Relaxed structures: KNaCu2Te2

In KNaCu2Te2, one Te atom in 8 was replaced by Sb or Bi. All runs used one cell of 24 atoms, in which the atoms and the lattice relaxed.

KNaCu2Te2 (P-3m1), relaxed in BEEF-vdW (VASP):
{"group": "P-3m1", "cell": {"a": 4.507, "c": 9.412}, "sites": [["Cu", "2d", "1/3", "2/3", 0.2822], ["K", "1a", 0, 0, 0], ["Na", "1b", 0, 0, 0.5], ["Te", "2d", "1/3", "2/3", 0.7285]]}

KNaCu2Te2 (P-3m1), relaxed in PBEsol+U+D3(BJ) (our DFT code):
{"group": "P-3m1", "cell": {"a": 4.365, "c": 8.533}, "sites": [["Cu", "2d", "1/3", "2/3", 0.2913], ["K", "1a", 0, 0, 0], ["Na", "1b", 0, 0, 0.5], ["Te", "2d", "1/3", "2/3", 0.7288]]}

KNaCu2Te2 (P-3m1), relaxed in r2SCAN+rVV10 (our DFT code):
{"group": "P-3m1", "cell": {"a": 4.4, "c": 9.115}, "sites": [["Cu", "2d", "1/3", "2/3", 0.7194], ["K", "1a", 0, 0, 0], ["Na", "1b", 0, 0, 0.5], ["Te", "2d", "1/3", "2/3", 0.2708]]}

KNaCu2Te2 (P-3m1), relaxed in HISS (our DFT code):
{"group": "P-3m1", "cell": {"a": 4.447, "c": 9.328}, "sites": [["Cu", "2d", "1/3", "2/3", 0.7203], ["K", "1a", 0, 0, 0], ["Na", "1b", 0, 0, 0.5], ["Te", "2d", "1/3", "2/3", 0.2708]]}

Sb substituting for Te in KNaCu2Te2 (P-3m1), 1 in 8, spin-polarized, relaxed in r2SCAN (our DFT code):
{"group": "P3m1", "cell": {"a": 8.79, "c": 9.435}, "sites": [["Cu", "1a", 0, 0, 0.28], ["Cu", "1c", "2/3", "1/3", 0.7196], ["Cu", "3d", 0.1642, 0.3283, 0.7232], ["Cu", "3d", 0.5001, 0.0001, 0.279], ["K", "1b", "1/3", "2/3", 0.9964], ["K", "3d", 0.3322, 0.1661, 0.9976], ["Na", "1b", "1/3", "2/3", 0.5007], ["Na", "3d", 0.3227, 0.1613, 0.5047], ["Sb", "1a", 0, 0, 0.7316], ["Te", "1c", "2/3", "1/3", 0.273], ["Te", "3d", 0.0009, 0.5005, 0.7277], ["Te", "3d", 0.167, 0.3341, 0.2674]]}

Sb substituting for Te in KNaCu2Te2 (P-3m1), 1 in 8, spin-polarized, relaxed in PBEsol (VASP):
{"group": "P3m1", "cell": {"a": 8.723, "c": 9.366}, "sites": [["Cu", "1a", 0, 0, 0.2813], ["Cu", "1c", "2/3", "1/3", 0.7191], ["Cu", "3d", 0.1646, 0.3292, 0.7228], ["Cu", "3d", 0.5, 0.0001, 0.28], ["K", "1b", "1/3", "2/3", 0.996], ["K", "3d", 0.3321, 0.1661, 0.9973], ["Na", "1b", "1/3", "2/3", 0.5008], ["Na", "3d", 0.3231, 0.1616, 0.5045], ["Sb", "1a", 0, 0, 0.732], ["Te", "1c", "2/3", "1/3", 0.2725], ["Te", "3d", 0.0008, 0.5004, 0.728], ["Te", "3d", 0.167, 0.334, 0.2667]]}

Sb substituting for Te in KNaCu2Te2 (P-3m1), 1 in 8, spin-polarized, relaxed in BEEF-vdW (VASP):
{"group": "P3m1", "cell": {"a": 8.977, "c": 9.548}, "sites": [["Cu", "1a", 0, 0, 0.2841], ["Cu", "1c", "2/3", "1/3", 0.7168], ["Cu", "3d", 0.1637, 0.3274, 0.7199], ["Cu", "3d", 0.5001, 0.0002, 0.2827], ["K", "1b", "1/3", "2/3", 0.9969], ["K", "3d", 0.3323, 0.1661, 0.9986], ["Na", "1b", "1/3", "2/3", 0.5001], ["Na", "3d", 0.3228, 0.1614, 0.5028], ["Sb", "1a", 0, 0, 0.7314], ["Te", "1c", "2/3", "1/3", 0.2738], ["Te", "3d", 0.0008, 0.5004, 0.7266], ["Te", "3d", 0.1671, 0.3342, 0.2685]]}

Sb substituting for Te in KNaCu2Te2 (P-3m1), 1 in 8, spin-polarized, relaxed in r2SCAN+rVV10 (our DFT code):
{"group": "P3m1", "cell": {"a": 8.76, "c": 9.256}, "sites": [["Cu", "1a", 0, 0, 0.2824], ["Cu", "1c", "2/3", "1/3", 0.7182], ["Cu", "3d", 0.1643, 0.3286, 0.7221], ["Cu", "3d", 0.5, 0, 0.2808], ["K", "1b", "1/3", "2/3", 0.9964], ["K", "3d", 0.3327, 0.1663, 0.9979], ["Na", "1b", "1/3", "2/3", 0.5005], ["Na", "3d", 0.3237, 0.1618, 0.504], ["Sb", "1a", 0, 0, 0.7312], ["Te", "1c", "2/3", "1/3", 0.2731], ["Te", "3d", 0.0009, 0.5004, 0.727], ["Te", "3d", 0.167, 0.3341, 0.2675]]}

Bi substituting for Te in KNaCu2Te2 (P-3m1), 1 in 8, spin-polarized, relaxed in r2SCAN (our DFT code):
{"group": "P3m1", "cell": {"a": 8.821, "c": 9.443}, "sites": [["Bi", "1a", 0, 0, 0.7341], ["Cu", "1a", 0, 0, 0.2802], ["Cu", "1c", "2/3", "1/3", 0.7191], ["Cu", "3d", 0, 0.5, 0.279], ["Cu", "3d", 0.1685, 0.337, 0.7218], ["K", "1b", "1/3", "2/3", 0.9982], ["K", "3d", 0.3341, 0.167, 0.0015], ["Na", "1b", "1/3", "2/3", 0.4975], ["Na", "3d", 0.3244, 0.1622, 0.5008], ["Te", "1c", "2/3", "1/3", 0.2739], ["Te", "3d", 0.1671, 0.3342, 0.2678], ["Te", "3d", 0.5004, 0.0008, 0.7281]]}

Bi substituting for Te in KNaCu2Te2 (P-3m1), 1 in 8, spin-polarized, relaxed in PBEsol (VASP):
{"group": "P3m1", "cell": {"a": 8.754, "c": 9.372}, "sites": [["Bi", "1a", 0, 0, 0.7343], ["Cu", "1a", 0, 0, 0.2821], ["Cu", "1c", "2/3", "1/3", 0.7183], ["Cu", "3d", 0.0001, 0.5001, 0.28], ["Cu", "3d", 0.1689, 0.3378, 0.7208], ["K", "1b", "1/3", "2/3", 0.9976], ["K", "3d", 0.334, 0.167, 0.0012], ["Na", "1b", "1/3", "2/3", 0.4979], ["Na", "3d", 0.3248, 0.1624, 0.5013], ["Te", "1c", "2/3", "1/3", 0.2735], ["Te", "3d", 0.1671, 0.3341, 0.2671], ["Te", "3d", 0.5005, 0.0009, 0.7284]]}

Bi substituting for Te in KNaCu2Te2 (P-3m1), 1 in 8, spin-polarized, relaxed in BEEF-vdW (VASP):
{"group": "P3m1", "cell": {"a": 9.016, "c": 9.559}, "sites": [["Bi", "1a", 0, 0, 0.7342], ["Cu", "1a", 0, 0, 0.2851], ["Cu", "1c", "2/3", "1/3", 0.7156], ["Cu", "3d", 0.0002, 0.5001, 0.2824], ["Cu", "3d", 0.1689, 0.3377, 0.717], ["K", "1b", "1/3", "2/3", 0.999], ["K", "3d", 0.3348, 0.1674, 0.0031], ["Na", "1b", "1/3", "2/3", 0.4956], ["Na", "3d", 0.3248, 0.1624, 0.4996], ["Te", "1c", "2/3", "1/3", 0.2758], ["Te", "3d", 0.1672, 0.3343, 0.2688], ["Te", "3d", 0.5006, 0.0011, 0.7274]]}

Bi substituting for Te in KNaCu2Te2 (P-3m1), 1 in 8, spin-polarized, relaxed in r2SCAN+rVV10 (our DFT code):
{"group": "P3m1", "cell": {"a": 8.792, "c": 9.259}, "sites": [["Bi", "1a", 0, 0, 0.7338], ["Cu", "1a", 0, 0, 0.2829], ["Cu", "1c", "2/3", "1/3", 0.7173], ["Cu", "3d", 0.0002, 0.5001, 0.2807], ["Cu", "3d", 0.1685, 0.337, 0.7205], ["K", "1b", "1/3", "2/3", 0.998], ["K", "3d", 0.3348, 0.1674, 0.0016], ["Na", "1b", "1/3", "2/3", 0.4975], ["Na", "3d", 0.3253, 0.1627, 0.5005], ["Te", "1c", "2/3", "1/3", 0.2746], ["Te", "3d", 0.1671, 0.3342, 0.2678], ["Te", "3d", 0.5004, 0.0007, 0.7275]]}
